Relaxed structures: TaSn4S6Se4

In TaSn4S6Se4, one S atom in 18 (site 6 of 6) was replaced by N, P or As. All runs used one cell of 45 atoms, in which the atoms and the lattice relaxed.

N substituting for S (site 6 of 6) in TaSn4S6Se4 (P3m1), 1 in 18, relaxed in r2SCAN+D3(BJ):
{"group": "P31m", "cell": {"a": 6.324, "c": 29.947}, "sites": [["N", "1a", 0, 0, 0.826], ["S", "1a", 0, 0, 0.0478], ["S", "1a", 0, 0, 0.246], ["S", "2b", "1/3", "2/3", 0.0476], ["S", "2b", "1/3", "2/3", 0.2461], ["S", "2b", "1/3", "2/3", 0.8462], ["S", "3c", 0, 0.333, 0.5585], ["S", "3c", 0, 0.3334, 0.1482], ["S", "3c", 0, 0.3488, 0.7488], ["Se", "1a", 0, 0, 0.4584], ["Se", "1a", 0, 0, 0.657], ["Se", "2b", "1/3", "2/3", 0.4584], ["Se", "2b", "1/3", "2/3", 0.657], ["Se", "3c", 0, 0.3319, 0.9441], ["Se", "3c", 0, 0.3333, 0.3496], ["Sn", "3c", 0, 0.6666, 0.1969], ["Sn", "3c", 0, 0.6667, 0.4038], ["Sn", "3c", 0, 0.667, 0.9983], ["Sn", "3c", 0, 0.6877, 0.799], ["Ta", "3c", 0, 0.6658, 0.6043]]}

N substituting for S (site 6 of 6) in TaSn4S6Se4 (P3m1), 1 in 18, relaxed in rVV10:
{"group": "P31m", "cell": {"a": 6.46, "c": 29.602}, "sites": [["N", "1a", 0, 0, 0.8299], ["S", "1a", 0, 0, 0.0498], ["S", "1a", 0, 0, 0.2467], ["S", "2b", "1/3", "2/3", 0.0494], ["S", "2b", "1/3", "2/3", 0.2467], ["S", "2b", "1/3", "2/3", 0.85], ["S", "3c", 0, 0.3334, 0.1457], ["S", "3c", 0, 0.3335, 0.5576], ["S", "3c", 0, 0.3485, 0.7495], ["Se", "1a", 0, 0, 0.4591], ["Se", "1a", 0, 0, 0.6584], ["Se", "2b", "1/3", "2/3", 0.4591], ["Se", "2b", "1/3", "2/3", 0.6579], ["Se", "3c", 0, 0.3306, 0.9422], ["Se", "3c", 0, 0.3333, 0.3462], ["Sn", "3c", 0, 0.6666, 0.1959], ["Sn", "3c", 0, 0.6667, 0.4025], ["Sn", "3c", 0, 0.6671, 0.9985], ["Sn", "3c", 0, 0.6888, 0.8012], ["Ta", "3c", 0, 0.6674, 0.6039]]}

N substituting for S (site 6 of 6) in TaSn4S6Se4 (P3m1), 1 in 18, relaxed in HSE06+D3(BJ):
{"group": "P31m", "cell": {"a": 6.242, "c": 28.825}, "sites": [["N", "1a", 0, 0, 0.8279], ["S", "1a", 0, 0, 0.0492], ["S", "1a", 0, 0, 0.2479], ["S", "2b", "1/3", "2/3", 0.0489], ["S", "2b", "1/3", "2/3", 0.2479], ["S", "2b", "1/3", "2/3", 0.8469], ["S", "3c", 0, 0.333, 0.5566], ["S", "3c", 0, 0.3334, 0.1467], ["S", "3c", 0, 0.3504, 0.7464], ["Se", "1a", 0, 0, 0.4606], ["Se", "1a", 0, 0, 0.66], ["Se", "2b", "1/3", "2/3", 0.4606], ["Se", "2b", "1/3", "2/3", 0.6598], ["Se", "3c", 0, 0.3312, 0.9417], ["Se", "3c", 0, 0.3333, 0.348], ["Sn", "3c", 0, 0.6666, 0.197], ["Sn", "3c", 0, 0.6667, 0.4041], ["Sn", "3c", 0, 0.6668, 0.9979], ["Sn", "3c", 0, 0.691, 0.7989], ["Ta", "3c", 0, 0.6656, 0.6047]]}

P substituting for S (site 6 of 6) in TaSn4S6Se4 (P3m1), 1 in 18, relaxed in r2SCAN+D3(BJ):
{"group": "P31m", "cell": {"a": 6.361, "c": 29.957}, "sites": [["P", "1a", 0, 0, 0.8467], ["S", "1a", 0, 0, 0.0484], ["S", "1a", 0, 0, 0.2458], ["S", "2b", "1/3", "2/3", 0.0484], ["S", "2b", "1/3", "2/3", 0.2458], ["S", "2b", "1/3", "2/3", 0.8461], ["S", "3c", 0, 0.3321, 0.5571], ["S", "3c", 0, 0.3333, 0.1485], ["S", "3c", 0, 0.3412, 0.7478], ["Se", "1a", 0, 0, 0.4572], ["Se", "1a", 0, 0, 0.6544], ["Se", "2b", "1/3", "2/3", 0.4572], ["Se", "2b", "1/3", "2/3", 0.6551], ["Se", "3c", 0, 0.3332, 0.9454], ["Se", "3c", 0, 0.3333, 0.3489], ["Sn", "3c", 0, 0.6666, 0.4029], ["Sn", "3c", 0, 0.6667, 0.1969], ["Sn", "3c", 0, 0.6669, 0.9993], ["Sn", "3c", 0, 0.6686, 0.7983], ["Ta", "3c", 0, 0.6627, 0.6025]]}

P substituting for S (site 6 of 6) in TaSn4S6Se4 (P3m1), 1 in 18, relaxed in rVV10:
{"group": "P31m", "cell": {"a": 6.503, "c": 29.545}, "sites": [["P", "1a", 0, 0, 0.8505], ["S", "1a", 0, 0, 0.0503], ["S", "1a", 0, 0, 0.2465], ["S", "2b", "1/3", "2/3", 0.0502], ["S", "2b", "1/3", "2/3", 0.2465], ["S", "2b", "1/3", "2/3", 0.8497], ["S", "3c", 0, 0.332, 0.5565], ["S", "3c", 0, 0.3334, 0.1458], ["S", "3c", 0, 0.3414, 0.7484], ["Se", "1a", 0, 0, 0.458], ["Se", "1a", 0, 0, 0.6557], ["Se", "2b", "1/3", "2/3", 0.458], ["Se", "2b", "1/3", "2/3", 0.6565], ["Se", "3c", 0, 0.3329, 0.9433], ["Se", "3c", 0, 0.3333, 0.3454], ["Sn", "3c", 0, 0.6666, 0.4015], ["Sn", "3c", 0, 0.6667, 0.1959], ["Sn", "3c", 0, 0.6673, 0.9995], ["Sn", "3c", 0, 0.6684, 0.8005], ["Ta", "3c", 0, 0.662, 0.6023]]}

P substituting for S (site 6 of 6) in TaSn4S6Se4 (P3m1), 1 in 18, relaxed in HSE06+D3(BJ):
{"group": "P31m", "cell": {"a": 6.283, "c": 28.817}, "sites": [["P", "1a", 0, 0, 0.8488], ["S", "1a", 0, 0, 0.0494], ["S", "1a", 0, 0, 0.2475], ["S", "2b", "1/3", "2/3", 0.0494], ["S", "2b", "1/3", "2/3", 0.2475], ["S", "2b", "1/3", "2/3", 0.8475], ["S", "3c", 0, 0.3307, 0.5552], ["S", "3c", 0, 0.3333, 0.1468], ["S", "3c", 0, 0.3413, 0.7461], ["Se", "1a", 0, 0, 0.4594], ["Se", "1a", 0, 0, 0.6567], ["Se", "2b", "1/3", "2/3", 0.4594], ["Se", "2b", "1/3", "2/3", 0.6581], ["Se", "3c", 0, 0.3331, 0.9428], ["Se", "3c", 0, 0.3333, 0.3473], ["Sn", "3c", 0, 0.6666, 0.4031], ["Sn", "3c", 0, 0.6667, 0.1968], ["Sn", "3c", 0, 0.6669, 0.9986], ["Sn", "3c", 0, 0.6698, 0.7985], ["Ta", "3c", 0, 0.6601, 0.6028]]}

As substituting for S (site 6 of 6) in TaSn4S6Se4 (P3m1), 1 in 18, relaxed in r2SCAN+D3(BJ):
{"group": "P31m", "cell": {"a": 6.358, "c": 30.181}, "sites": [["As", "1a", 0, 0, 0.8503], ["S", "1a", 0, 0, 0.0499], ["S", "1a", 0, 0, 0.2463], ["S", "2b", "1/3", "2/3", 0.0501], ["S", "2b", "1/3", "2/3", 0.2463], ["S", "2b", "1/3", "2/3", 0.8447], ["S", "3c", 0, 0.3322, 0.5558], ["S", "3c", 0, 0.3333, 0.1496], ["S", "3c", 0, 0.3415, 0.7464], ["Se", "1a", 0, 0, 0.4566], ["Se", "1a", 0, 0, 0.6525], ["Se", "2b", "1/3", "2/3", 0.4566], ["Se", "2b", "1/3", "2/3", 0.6532], ["Se", "3c", 0, 0.3333, 0.3491], ["Se", "3c", 0, 0.3342, 0.9477], ["Sn", "3c", 0, 0.6666, 0.4027], ["Sn", "3c", 0, 0.6667, 0.1978], ["Sn", "3c", 0, 0.6667, 0.0013], ["Sn", "3c", 0, 0.6683, 0.7963], ["Ta", "3c", 0, 0.6628, 0.6009]]}

As substituting for S (site 6 of 6) in TaSn4S6Se4 (P3m1), 1 in 18, relaxed in rVV10:
{"group": "P31m", "cell": {"a": 6.503, "c": 29.717}, "sites": [["As", "1a", 0, 0, 0.8543], ["S", "1a", 0, 0, 0.0518], ["S", "1a", 0, 0, 0.2471], ["S", "2b", "1/3", "2/3", 0.0518], ["S", "2b", "1/3", "2/3", 0.2471], ["S", "2b", "1/3", "2/3", 0.8485], ["S", "3c", 0, 0.3314, 0.5553], ["S", "3c", 0, 0.3333, 0.147], ["S", "3c", 0, 0.3414, 0.7468], ["Se", "1a", 0, 0, 0.4573], ["Se", "1a", 0, 0, 0.6537], ["Se", "2b", "1/3", "2/3", 0.4573], ["Se", "2b", "1/3", "2/3", 0.6549], ["Se", "3c", 0, 0.3333, 0.3454], ["Se", "3c", 0, 0.3343, 0.9454], ["Sn", "3c", 0, 0.6661, 0.7985], ["Sn", "3c", 0, 0.6666, 0.4012], ["Sn", "3c", 0, 0.6667, 0.1968], ["Sn", "3c", 0, 0.6673, 0.0014], ["Ta", "3c", 0, 0.6599, 0.6009]]}

As substituting for S (site 6 of 6) in TaSn4S6Se4 (P3m1), 1 in 18, relaxed in HSE06+D3(BJ):
{"group": "P31m", "cell": {"a": 6.279, "c": 29.03}, "sites": [["As", "1a", 0, 0, 0.8522], ["S", "1a", 0, 0, 0.0512], ["S", "1a", 0, 0, 0.2481], ["S", "2b", "1/3", "2/3", 0.0514], ["S", "2b", "1/3", "2/3", 0.2481], ["S", "2b", "1/3", "2/3", 0.8461], ["S", "3c", 0, 0.3309, 0.5538], ["S", "3c", 0, 0.3333, 0.1482], ["S", "3c", 0, 0.3416, 0.7446], ["Se", "1a", 0, 0, 0.4586], ["Se", "1a", 0, 0, 0.6547], ["Se", "2b", "1/3", "2/3", 0.4586], ["Se", "2b", "1/3", "2/3", 0.6559], ["Se", "3c", 0, 0.3333, 0.3473], ["Se", "3c", 0, 0.3344, 0.9454], ["Sn", "3c", 0, 0.6666, 0.4028], ["Sn", "3c", 0, 0.6667, 0.1979], ["Sn", "3c", 0, 0.6668, 0.0009], ["Sn", "3c", 0, 0.6689, 0.7964], ["Ta", "3c", 0, 0.6603, 0.6011]]}
